Relaxed structures: ZnPd2In

The crystal structure of ZnPd2In was changed from Fm-3m to P63/mmc or P4/mmm. The composition was held, and the atoms and the lattice relaxed within each structure's symmetry.

ZnPd2In (Fm-3m), relaxed in LDA (GPAW):
{"group": "Fm-3m", "cell": {"a": 6.211}, "sites": [["In", "4b", 0, 0, 0.5], ["Pd", "8c", 0.25, 0.25, 0.25], ["Zn", "4a", 0, 0, 0]]}

ZnPd2In (Fm-3m), relaxed in GAM (VASP):
{"group": "Fm-3m", "cell": {"a": 6.455}, "sites": [["In", "4b", 0, 0, 0.5], ["Pd", "8c", 0.25, 0.25, 0.25], ["Zn", "4a", 0, 0, 0]]}

ZnPd2In (Fm-3m), relaxed in vdW-DF-cx (SIESTA):
{"group": "Fm-3m", "cell": {"a": 6.32}, "sites": [["In", "4b", 0, 0, 0.5], ["Pd", "8c", 0.25, 0.25, 0.25], ["Zn", "4a", 0, 0, 0]]}

ZnPd2In (P63/mmc), unstable to distortion according to a learned potential, relaxed in LDA (GPAW):
{"group": "P6_3/mmc", "cell": {"a": 4.44, "c": 7.699}, "sites": [["In", "2a", 0, 0, 0], ["Pd", "4f", "1/3", "2/3", 0.5786], ["Zn", "2c", "1/3", "2/3", 0.25]]}

ZnPd2In (P63/mmc), unstable to distortion according to a learned potential, relaxed in GAM (VASP):
{"group": "P6_3/mmc", "cell": {"a": 4.634, "c": 8.003}, "sites": [["In", "2a", 0, 0, 0], ["Pd", "4f", "1/3", "2/3", 0.5806], ["Zn", "2c", "1/3", "2/3", 0.25]]}

ZnPd2In (P4/mmm), relaxed in PBEsol (VASP):
{"group": "P4/mmm", "cell": {"a": 3.036, "c": 6.695}, "sites": [["In", "1d", 0.5, 0.5, 0.5], ["Pd", "2g", 0, 0, 0.2272], ["Zn", "1c", 0.5, 0.5, 0]]}

ZnPd2In (P4/mmm), relaxed in LDA (GPAW):
{"group": "P4/mmm", "cell": {"a": 2.998, "c": 6.63}, "sites": [["In", "1d", 0.5, 0.5, 0.5], ["Pd", "2g", 0, 0, 0.2263], ["Zn", "1c", 0.5, 0.5, 0]]}

ZnPd2In (P4/mmm), relaxed in GAM (VASP):
{"group": "P4/mmm", "cell": {"a": 3.189, "c": 6.587}, "sites": [["In", "1d", 0.5, 0.5, 0.5], ["Pd", "2g", 0, 0, 0.2328], ["Zn", "1c", 0.5, 0.5, 0]]}

ZnPd2In (P4/mmm), relaxed in HSE06 (VASP):
{"group": "P4/mmm", "cell": {"a": 3.04, "c": 6.862}, "sites": [["In", "1d", 0.5, 0.5, 0.5], ["Pd", "2g", 0, 0, 0.2299], ["Zn", "1c", 0.5, 0.5, 0]]}

ZnPd2In (P4/mmm), relaxed in vdW-DF-cx (SIESTA):
{"group": "P4/mmm", "cell": {"a": 3.048, "c": 6.726}, "sites": [["In", "1d", 0.5, 0.5, 0.5], ["Pd", "2g", 0, 0, 0.2259], ["Zn", "1c", 0.5, 0.5, 0]]}
